Relaxed structures: EuMn2Sb2

In EuMn2Sb2 at 6 GPa, every Mn atom was replaced by Mg or Cd. Each began in the structure of EuMn2Sb2, and the atoms and the lattice relaxed at 6 GPa within its symmetry.

EuMg2Sb2 (P-3m1), at 6 GPa, spin-polarized, relaxed in PBE:
{"group": "P-3m1", "cell": {"a": 4.563, "c": 7.286}, "sites": [["Eu", "1a", 0, 0, 0], ["Mg", "2d", "1/3", "2/3", 0.3668], ["Sb", "2d", "1/3", "2/3", 0.7561]]}

EuCd2Sb2 (P-3m1), at 6 GPa, spin-polarized, relaxed in PBE:
{"group": "P-3m1", "cell": {"a": 4.629, "c": 7.255}, "sites": [["Cd", "2d", "1/3", "2/3", 0.3632], ["Eu", "1a", 0, 0, 0], ["Sb", "2d", "1/3", "2/3", 0.7657]]}
